Relaxed structures: Sc2ZrTiAg8

In Sc2ZrTiAg8, every Ag atom was replaced by Cu or Au. Each began in the structure of Sc2ZrTiAg8, and the atoms and the lattice relaxed within its symmetry.

Sc2ZrTiAg8 (I4/mmm), spin-polarized, relaxed in HSEsol:
{"group": "I4/mmm", "cell": {"a": 4.919, "c": 17.65}, "sites": [["Ag", "4e", 0, 0, 0.1639], ["Ag", "4e", 0, 0, 0.3332], ["Ag", "8g", 0, 0.5, 0.0838], ["Sc", "4d", 0, 0.5, 0.25], ["Ti", "2a", 0, 0, 0], ["Zr", "2b", 0, 0, 0.5]]}

Sc2ZrTiCu8 (I4/mmm), spin-polarized, relaxed in r2SCAN:
{"group": "I4/mmm", "cell": {"a": 4.585, "c": 16.589}, "sites": [["Cu", "4e", 0, 0, 0.1584], ["Cu", "4e", 0, 0, 0.3368], ["Cu", "8g", 0, 0.5, 0.0867], ["Sc", "4d", 0, 0.5, 0.25], ["Ti", "2a", 0, 0, 0], ["Zr", "2b", 0, 0, 0.5]]}

Sc2ZrTiCu8 (I4/mmm), spin-polarized, relaxed in PBEsol:
{"group": "I4/mmm", "cell": {"a": 4.563, "c": 16.404}, "sites": [["Cu", "4e", 0, 0, 0.1586], ["Cu", "4e", 0, 0, 0.3365], ["Cu", "8g", 0, 0.5, 0.0861], ["Sc", "4d", 0, 0.5, 0.25], ["Ti", "2a", 0, 0, 0], ["Zr", "2b", 0, 0, 0.5]]}

Sc2ZrTiCu8 (I4/mmm), spin-polarized, relaxed in HSE06:
{"group": "I4/mmm", "cell": {"a": 4.623, "c": 16.71}, "sites": [["Cu", "4e", 0, 0, 0.1591], ["Cu", "4e", 0, 0, 0.3366], ["Cu", "8g", 0, 0.5, 0.0863], ["Sc", "4d", 0, 0.5, 0.25], ["Ti", "2a", 0, 0, 0], ["Zr", "2b", 0, 0, 0.5]]}

Sc2ZrTiCu8 (I4/mmm), spin-polarized, relaxed in HSEsol:
{"group": "I4/mmm", "cell": {"a": 4.571, "c": 16.492}, "sites": [["Cu", "4e", 0, 0, 0.1589], ["Cu", "4e", 0, 0, 0.3366], ["Cu", "8g", 0, 0.5, 0.0865], ["Sc", "4d", 0, 0.5, 0.25], ["Ti", "2a", 0, 0, 0], ["Zr", "2b", 0, 0, 0.5]]}

Sc2ZrTiAu8 (I4/mmm), spin-polarized, relaxed in PBEsol:
{"group": "I4/mmm", "cell": {"a": 4.943, "c": 17.276}, "sites": [["Au", "4e", 0, 0, 0.1649], ["Au", "4e", 0, 0, 0.3313], ["Au", "8g", 0, 0.5, 0.0821], ["Sc", "4d", 0, 0.5, 0.25], ["Ti", "2a", 0, 0, 0], ["Zr", "2b", 0, 0, 0.5]]}

Sc2ZrTiAu8 (I4/mmm), spin-polarized, relaxed in HSE06:
{"group": "I4/mmm", "cell": {"a": 4.981, "c": 17.494}, "sites": [["Au", "4e", 0, 0, 0.166], ["Au", "4e", 0, 0, 0.3314], ["Au", "8g", 0, 0.5, 0.0821], ["Sc", "4d", 0, 0.5, 0.25], ["Ti", "2a", 0, 0, 0], ["Zr", "2b", 0, 0, 0.5]]}

Sc2ZrTiAu8 (I4/mmm), spin-polarized, relaxed in HSEsol:
{"group": "I4/mmm", "cell": {"a": 4.932, "c": 17.331}, "sites": [["Au", "4e", 0, 0, 0.1658], ["Au", "4e", 0, 0, 0.3314], ["Au", "8g", 0, 0.5, 0.0823], ["Sc", "4d", 0, 0.5, 0.25], ["Ti", "2a", 0, 0, 0], ["Zr", "2b", 0, 0, 0.5]]}

Sc2ZrTiCu8 (I4/mmm), held on the lattice of Sc2ZrTiAg8, spin-polarized, relaxed in r2SCAN:
{"group": "I4/mmm", "cell": {"a": 4.958, "c": 17.818}, "sites": [["Cu", "4e", 0, 0, 0.1565], ["Cu", "4e", 0, 0, 0.3388], ["Cu", "8g", 0, 0.5, 0.0835], ["Sc", "4d", 0, 0.5, 0.25], ["Ti", "2a", 0, 0, 0], ["Zr", "2b", 0, 0, 0.5]]}

Sc2ZrTiCu8 (I4/mmm), held on the lattice of Sc2ZrTiAg8, spin-polarized, relaxed in PBEsol:
{"group": "I4/mmm", "cell": {"a": 4.918, "c": 17.557}, "sites": [["Cu", "4e", 0, 0, 0.1561], ["Cu", "4e", 0, 0, 0.3387], ["Cu", "8g", 0, 0.5, 0.0823], ["Sc", "4d", 0, 0.5, 0.25], ["Ti", "2a", 0, 0, 0], ["Zr", "2b", 0, 0, 0.5]]}

Sc2ZrTiCu8 (I4/mmm), held on the lattice of Sc2ZrTiAg8, spin-polarized, relaxed in HSE06:
{"group": "I4/mmm", "cell": {"a": 4.981, "c": 17.873}, "sites": [["Cu", "4e", 0, 0, 0.1588], ["Cu", "4e", 0, 0, 0.3381], ["Cu", "8g", 0, 0.5, 0.0838], ["Sc", "4d", 0, 0.5, 0.25], ["Ti", "2a", 0, 0, 0], ["Zr", "2b", 0, 0, 0.5]]}

Sc2ZrTiCu8 (I4/mmm), held on the lattice of Sc2ZrTiAg8, spin-polarized, relaxed in HSEsol:
{"group": "I4/mmm", "cell": {"a": 4.919, "c": 17.65}, "sites": [["Cu", "4e", 0, 0, 0.1578], ["Cu", "4e", 0, 0, 0.3384], ["Cu", "8g", 0, 0.5, 0.0839], ["Sc", "4d", 0, 0.5, 0.25], ["Ti", "2a", 0, 0, 0], ["Zr", "2b", 0, 0, 0.5]]}
